Crystal record: CoFe3Cu (P2/m)

This crystal was modelled from CoCu4 (R-3m; itself made from Cu by substitution) by replacing 75% of the Cu by Fe in an ordered pattern.

The DFT code relaxed the cell in PBEsol, with the DFT code's soft PAW datasets, plane waves to 420 eV, Gaussian smearing of 0.1 eV. A copy was also relaxed with the machine-learned potential PET-OMat-S and r2SCAN.

Computing times, on virtual CPUs of a shared AMD EPYC server
Method | k-points | One run
PBEsol | 13×8×3 | 91 s on 2 CPUs
r2SCAN | 13×8×3 | 95 s on 2 CPUs
PET-OMat-S | n/a | 1.2 s on 1 CPU
PBEsol+DMFT (w2dynamics) | 14×8×4 | not given
One run is the wall time to compute the 10-atom cell from scratch, at fixed geometry with those k-points, plus any analysis of its bands, orbitals and charges, which differs between methods. DMFT's k-points and times are for primitive cells, which can have fewer atoms, and one run covers its bands and all the iterations of its loop.

The density of states is a broadened average over interpolated bands, and can be 20% or more from the value at the Fermi level itself. Bulk CoFe3Cu was computed with parallel spins. At its relaxed geometry under PBEsol, the lower of two antiparallel starts ends about 15 meV per magnetic atom higher, and no other order was tried.

The crystal is monoclinic (P2/m). Its primitive cell in POSCAR format:
CoFe3Cu
1.0
-1.2294 -2.1294 0
-3.8029 2.1956 0.0745
1.4212 -0.8205 -10.1734
Co Fe Cu
2 6 2
Direct
0 0 0
0.5 0.5 0
0.5 0.9047 0.1957
0 0.402 0.1975
0 0.8016 0.3959
0 0.1984 0.6041
0.5 0.0953 0.8043
0 0.598 0.8025
0.5 0.3023 0.401
0.5 0.6977 0.599

Property | PBEsol | PET-OMat-S | r2SCAN
Formation energy (eV/atom) | 0.119 | 0.102 | 0.076
Spin moment per atom (μB) | 1.68 | n/a | 2.05
Volume per atom (Å³) | 10.95 | 11.56 | 11.71
Density of states within 0.4 eV of E_F (states/eV per atom) | 1.15 | n/a | 0.69

It has no band gap in PBEsol, and the states at the Fermi level are mainly Fe d and Co d. Dynamical mean-field theory (PBEsol+DMFT in w2dynamics; U = 7.3 eV and J = 0.88 eV on Co d; U = 9.4 eV and J = 0.98 eV on Cu d; U = 6.6 eV and J = 0.82 eV on Fe d) describes the paramagnet at 600 K. Such results depend on U and J. The paramagnet is a bad metal, in which d electrons of Fe scatter too strongly to form quasiparticles, so it has no mass enhancement. It has unscreened d moments of up to 1.9 μB.

At 0 K, PBEsol finds no imaginary vibration at the zone centre, though PET-OMat-S finds almost no stiffness against one strain. In PBEsol it is unstable against its elements.